Computed properties of Sn4WS2Se8 (P3m1)

Sn4WS2Se8 was built from Sn4PtS2Se8 (P3m1; itself made from SnSe2 by substitution) by replacing Pt by W.

Method
VASP relaxed the cell in rev-vdW-DF2, with PBE PAW potentials (S, Se, Sn_d, W_sv), a 500 eV cutoff, Gaussian smearing of 0.1 eV. That geometry also served for r2SCAN (VASP).

Computing times, on virtual CPUs of a shared server
Method | k-points | Work | Runs | Total CPU time
rev-vdW-DF2 (VASP) | 9×9×1 | 4 cells of 15 atoms, relaxed | 45 | 19 h
r2SCAN (VASP) | 9×9×1 | 4 cells of 15 atoms, fixed geometry | 25 | 3.9 h
HSE06 (VASP) | 5×5×1 | 2 cells of 15 atoms, fixed geometry | 2 | 2.9 h
This crystal was computed as one of a series. A total includes any relaxation, mostly from another method's geometry, and further runs for band edges, spin states, other properties or references, whose cells and meshes can differ.

A machine-learned potential finds that this structure, once disturbed, distorts and gains at least 26 meV per atom. The formation energy's elemental references include the S8 molecule. The density of states is a broadened average over interpolated bands, and can be 20% or more from the value at the Fermi level itself.

Structure
The crystal is trigonal (P3m1). Its primitive cell in extended XYZ format, in Å:
15
Lattice="3.7402 0 0 -1.8701 3.2391 0 0 0 30.3542" pbc="T T T"
S 0 2.159 7.427
S 0 2.159 25.947
Se 1.87 1.08 4.655
Se 0 2.159 1.792
Se 1.87 1.08 10.245
Se 1.87 1.08 16.532
Se 0 2.159 13.524
Se 1.87 1.08 22.835
Se 0 2.159 19.813
Se 1.87 1.08 28.868
Sn 0 0 0.148
Sn 0 0 11.883
Sn 0 0 18.172
Sn 0 0 24.467
W 0 0 6.173

Properties
Property | Method and value
Formation energy (eV/atom) | rev-vdW-DF2 gives −0.309
Volume per atom (Å³) | rev-vdW-DF2 gives 24.52
Density of states within 0.4 eV of E_F (states/eV per atom) | rev-vdW-DF2 gives 0.25, r2SCAN gives 0.20

It has no band gap in rev-vdW-DF2, and the states at the Fermi level are mainly W d.